Relaxed structures: Sn2GeSi

One point defect at a time was put into Sn2GeSi: Sn-on-Ge antisite (next to 1 Ge and 3 Sn); Sn vacancy (site 3 of 4); O interstitial. The perfect cell has 32 atoms. Its lattice was held, and the atoms relaxed.

A neutral Sn-on-Ge antisite (next to 1 Ge and 3 Sn) in Sn2GeSi (P3m1), 32-atom cell, relaxed in r2SCAN:
{"group": "P3m1", "cell": {"a": 8.555, "c": 14.142}, "sites": [["Ge", "1a", 0, 0, 0.6031], ["Ge", "3d", 0.0004, 0.5002, 0.4206], ["Ge", "3d", 0.5002, 0.0005, 0.5949], ["Si", "1a", 0, 0, 0.0944], ["Si", "1c", "2/3", "1/3", 0.6433], ["Si", "3d", 0.0005, 0.5002, 0.0921], ["Si", "3d", 0.1671, 0.3341, 0.6453], ["Sn", "1a", 0, 0, 0.4195], ["Sn", "1a", 0, 0, 0.9117], ["Sn", "1b", "1/3", "2/3", 0.1535], ["Sn", "1b", "1/3", "2/3", 0.3553], ["Sn", "1c", "2/3", "1/3", 0.8274], ["Sn", "3d", 0.1669, 0.3338, 0.8289], ["Sn", "3d", 0.3356, 0.1678, 0.1524], ["Sn", "3d", 0.3465, 0.1733, 0.3525], ["Sn", "3d", 0.5002, 0.0003, 0.9106]]}

A neutral Sn-on-Ge antisite (next to 1 Ge and 3 Sn) in Sn2GeSi (P3m1), 32-atom cell, relaxed in PBEsol:
{"group": "P3m1", "cell": {"a": 8.515, "c": 14.116}, "sites": [["Ge", "1a", 0, 0, 0.6042], ["Ge", "3d", 0.0006, 0.5003, 0.421], ["Ge", "3d", 0.5001, 0.0002, 0.5954], ["Si", "1a", 0, 0, 0.0944], ["Si", "1c", "2/3", "1/3", 0.6421], ["Si", "3d", 0.0005, 0.5003, 0.0925], ["Si", "3d", 0.1673, 0.3346, 0.6443], ["Sn", "1a", 0, 0, 0.4204], ["Sn", "1a", 0, 0, 0.9121], ["Sn", "1b", "1/3", "2/3", 0.1541], ["Sn", "1b", "1/3", "2/3", 0.3552], ["Sn", "1c", "2/3", "1/3", 0.826], ["Sn", "3d", 0.1671, 0.3343, 0.8275], ["Sn", "3d", 0.3354, 0.1677, 0.1528], ["Sn", "3d", 0.3465, 0.1733, 0.3523], ["Sn", "3d", 0.5003, 0.0006, 0.9115]]}

A neutral Sn vacancy (site 3 of 4) in Sn2GeSi (P3m1), 32-atom cell, relaxed in r2SCAN:
{"group": "P3m1", "cell": {"a": 8.555, "c": 14.142}, "sites": [["Ge", "1c", "2/3", "1/3", 0.4194], ["Ge", "1c", "2/3", "1/3", 0.594], ["Ge", "3d", 0.1611, 0.3222, 0.4143], ["Ge", "3d", 0.1648, 0.3297, 0.5905], ["Si", "1b", "1/3", "2/3", 0.6392], ["Si", "1c", "2/3", "1/3", 0.0957], ["Si", "3d", 0.1567, 0.3134, 0.104], ["Si", "3d", 0.3322, 0.1661, 0.6425], ["Sn", "1a", 0, 0, 0.3259], ["Sn", "1b", "1/3", "2/3", 0.8268], ["Sn", "1c", "2/3", "1/3", 0.9121], ["Sn", "3d", 0.0017, 0.5008, 0.3563], ["Sn", "3d", 0.0022, 0.5011, 0.1541], ["Sn", "3d", 0.1666, 0.3333, 0.9211], ["Sn", "3d", 0.329, 0.1645, 0.8279]]}

A neutral Sn vacancy (site 3 of 4) in Sn2GeSi (P3m1), 32-atom cell, relaxed in PBEsol:
{"group": "P3m1", "cell": {"a": 8.515, "c": 14.116}, "sites": [["Ge", "1a", 0, 0, 0.4177], ["Ge", "1a", 0, 0, 0.5934], ["Ge", "3d", 0.0042, 0.5021, 0.5888], ["Ge", "3d", 0.0175, 0.5087, 0.4112], ["Si", "1a", 0, 0, 0.0984], ["Si", "1c", "2/3", "1/3", 0.6382], ["Si", "3d", 0.0529, 0.5264, 0.1142], ["Si", "3d", 0.1674, 0.3348, 0.6416], ["Sn", "1a", 0, 0, 0.9143], ["Sn", "1b", "1/3", "2/3", 0.307], ["Sn", "1c", "2/3", "1/3", 0.8288], ["Sn", "3d", 0.1719, 0.3438, 0.8276], ["Sn", "3d", 0.3358, 0.1679, 0.353], ["Sn", "3d", 0.343, 0.1715, 0.1495], ["Sn", "3d", 0.5001, 0.0003, 0.9299]]}

A neutral O interstitial in Sn2GeSi (P3m1), 32-atom cell, relaxed in r2SCAN:
33
Lattice="4.2777 -7.4093 0 -8.5555 0 0 0 0 -14.1425" pbc="T T T"
Sn 0.173 -7.311 -12.943
Sn 4.136 -7.326 -12.944
Sn -2.136 -3.857 -12.901
Sn -6.41 -3.17 -12.716
Sn -4.437 -4.839 -11.766
Sn 0.17 -4.828 -11.762
Sn -2.129 -1.375 -11.734
Sn -6.399 -0.698 -11.61
Si -4.268 -4.93 -9.154
Si 0.017 -4.927 -9.151
Si -6.402 -1.165 -9.072
Si -2.127 -1.225 -9.127
Ge -6.402 -3.683 -8.467
Ge -2.127 -3.693 -8.458
Ge -4.272 -7.385 -8.424
Ge 0.02 -7.381 -8.421
Ge 0.044 -7.38 -5.967
Ge 4.263 -7.388 -5.97
Ge -2.127 -3.715 -5.995
Ge -6.401 -3.618 -6
Sn -2.128 -6.186 -5.083
Sn 2.157 -6.087 -5.093
Sn -0.011 -2.457 -5.066
Sn -4.239 -2.449 -5.067
Sn 2.163 -6.705 -2.326
Sn -2.141 -6.259 -2.236
Sn 0.043 -2.66 -2.221
Sn -4.291 -2.607 -2.221
Si -4.336 -0.172 -1.368
Si 0.088 -0.224 -1.367
Si -2.137 -3.8 -1.342
Si -6.388 -3.596 -1.095
O 2.227 -5.201 -1.001

A neutral O interstitial in Sn2GeSi (P3m1), 32-atom cell, relaxed in PBEsol:
33
Lattice="4.2576 -7.3744 0 -8.5152 0 0 0 0 -14.1155" pbc="T T T"
Sn 0.246 -7.308 -12.927
Sn 4.04 -7.302 -12.937
Sn -2.124 -3.99 -12.876
Sn -6.382 -2.939 -12.702
Sn -4.529 -4.797 -11.753
Sn 0.281 -4.798 -11.754
Sn -2.109 -1.504 -11.69
Sn -6.375 -0.455 -11.52
Si -4.25 -4.926 -9.151
Si 0.018 -4.921 -9.151
Si -2.117 -1.233 -9.1
Si -6.373 -1.186 -9.037
Ge -6.372 -3.688 -8.473
Ge -2.117 -3.692 -8.468
Ge -4.254 -7.362 -8.412
Ge 0.022 -7.357 -8.414
Ge 0.072 -7.335 -5.957
Ge 4.216 -7.341 -5.955
Ge -2.116 -3.729 -6.004
Ge -6.372 -3.56 -6.008
Sn -2.115 -6.184 -5.078
Sn 2.147 -6.004 -5.059
Sn -4.199 -2.432 -5.071
Sn -0.032 -2.44 -5.066
Sn 2.152 -6.658 -2.305
Sn -2.132 -6.232 -2.241
Sn 0.041 -2.676 -2.233
Sn -4.269 -2.613 -2.237
Si -4.324 -0.186 -1.368
Si 0.094 -0.243 -1.375
Si -2.13 -3.791 -1.333
Si -6.355 -3.576 -1.073
O 2.223 -5.188 -0.905
